CaCd2In (Fm-3m)

CaCd2In was modelled from CaAg2In (Fm-3m) by replacing Ag by Cd.

How was it computed?
Structure relaxed by r2SCAN in the program VASP. Relaxed separately: PBEsol (VASP) and the machine-learned potential PET-OMAD-S.

Computing times, on virtual CPUs of a shared Intel Xeon server
Method | k-points | One run
r2SCAN (VASP) | 9×9×9 | 3.9 min on 1 CPU
PBEsol (VASP) | 9×9×9 | 34 s on 1 CPU
r2SCAN-L (VASP) | 9×9×9 | 13 min on 6 CPUs
PET-OMAD-S | n/a | under 1 s on 1 CPU
One run is the wall time to compute the 4-atom cell from scratch, at fixed geometry with those k-points, plus any analysis of its bands, orbitals and charges, which differs between methods.

A machine-learned potential finds that this structure, once disturbed, distorts and gains at least 5 meV per atom. The Fermi velocity is from interpolated bands, which at times puts it 10 to 20% too low. The density of states is a broadened average over interpolated bands, and can be 20% or more from the value at the Fermi level itself.

What does the calculation predict?
Property | r2SCAN | PBEsol | PET-OMAD-S
Formation energy (eV/atom) | −0.301 | −0.288 | −0.297
Volume per atom (Å³) | 24.10 | 23.32 | 23.31
Bulk modulus (GPa) | n/a | 45 | 43
Density of states at E_F (states/eV per atom) | 0.34 | 0.35 | n/a
Shear modulus (GPa) | n/a | 13 | 11
Highest phonon at Γ (cm⁻¹) | n/a | 180 | 180
Mean Fermi velocity (10⁵ m/s) | 10.9 | 10.6 | n/a

It has no band gap in r2SCAN.

What is known of its stability?
At 0 K, PBEsol finds no imaginary vibration at the zone centre.

Where are the atoms?
data_CaCd2In
_symmetry_space_group_name_H-M 'Fm-3m'
_symmetry_Int_Tables_number 225
_cell_length_a 7.279
_cell_length_b 7.279
_cell_length_c 7.279
_cell_angle_alpha 90
_cell_angle_beta 90
_cell_angle_gamma 90
loop_
_atom_site_label
_atom_site_fract_x
_atom_site_fract_y
_atom_site_fract_z
Ca1 0 0 0
Cd1 0.25 0.25 0.25
In1 0 0 0.5